Crystal record: In4Te3N (Pm-3m)

In4Te3N was built from InTe (Fm-3m) by replacing 25% of the Te by N in an ordered pattern.

The geometry is from r2SCAN (VASP, 520 eV cutoff) under symmetry constraints. Single-point runs followed with the hybrid HSE06 (VASP). Values from PBEsol (VASP) and the machine-learned potential PET-OMAD-S follow a separate relaxation.

Computing times, on virtual CPUs of a shared AMD EPYC server
Method | k-points | One run
r2SCAN (VASP) | 6×6×6 | 4.1 min on 2 CPUs
PBEsol (VASP) | 6×6×6 | 2.4 min on 1 CPU
TPSS (VASP) | 6×6×6 | 8.1 min on 1 CPU
MS-B86bl (VASP) | 6×6×6 | 4.2 min on 2 CPUs
HSE06 (VASP) | 8×8×8 | 58 min on 16 CPUs
PET-OMAD-S | n/a | under 1 s on 1 CPU
One run is the wall time to compute the 8-atom cell from scratch, at fixed geometry with those k-points, plus any analysis of its bands, orbitals and charges, which differs between methods. HSE06 (VASP) takes its exact exchange from every second k-point along each axis.

A machine-learned potential finds that this structure, once disturbed, distorts and gains at least 352 meV per atom. HSE06 tends to make a metal's bands too wide and its moments too large, so a GGA is often nearer to measurement. The density of states is a broadened average over interpolated bands, and can be 20% or more from the value at the Fermi level itself.

Cubic, Pm-3m (No. 221), with a = 5.973 Å
In 1a (0, 0, 0), 3c (0, 1/2, 1/2)
N 1b (1/2, 1/2, 1/2)
Te 3d (0, 0, 1/2)

At 0 K, PBEsol finds it unstable, with imaginary vibration at the zone centre (down to 210i cm⁻¹). In r2SCAN it is unstable against its elements.

Property | r2SCAN | HSE06 | PBEsol | PET-OMAD-S
Formation energy (eV/atom) | 0.235 | n/a | 0.291 | 0.282
Volume per atom (Å³) | 26.64 | n/a | 25.91 | 25.84
Bulk modulus (GPa) | n/a | n/a | 54 | 52
Density of states within 0.4 eV of E_F (states/eV per atom) | 0.39 | 0.33 | 0.41 | n/a
Shear modulus (GPa) | n/a | n/a | 22 | 23
Debye temperature from elasticity (K) | n/a | n/a | 201 | 205

It has no band gap in r2SCAN, and the states at the Fermi level are mainly In s, Te p and N p. It has none in HSE06 either.